Relaxed structures: HfSnSe3Te

Sheets with different numbers of (100) layers were taken from layered HfSnSe3Te, stacked as in the bulk. Indices refer to the conventional cell of the ordered crystal (Cm). Each sheet stands free in vacuum, and its atoms and in-plane lattice relaxed.

A sheet of HfSnSe3Te (Cm), 1 layer, relaxed in PBE+D3(BJ) (GPAW):
6
Lattice="6.861 0 0 0 3.7425 0 0 0 16.448" pbc="T T F"
Se 2.289 0 6.504
Se 5.681 1.871 6.556
Hf 0.069 0 7.96
Sn 3.346 1.871 8.186
Se 1.039 1.871 9.651
Te 4.728 0 9.962

A sheet of HfSnSe3Te (Cm), 2 layers, relaxed in PBE+D3(BJ) (GPAW):
12
Lattice="6.856 0 0 0 3.7389 0 0 0 22.683" pbc="T T F"
Se 2.297 0 6.447
Se 5.721 1.869 6.529
Hf 0.107 0 7.957
Sn 3.376 1.869 8.109
Se 1.084 1.869 9.627
Te 4.726 0 9.908
Se 2.255 0 12.819
Se 5.744 1.869 12.785
Hf 3.505 1.869 14.217
Sn 6.792 0 14.487
Se 4.474 0 15.917
Te 1.335 1.869 16.247
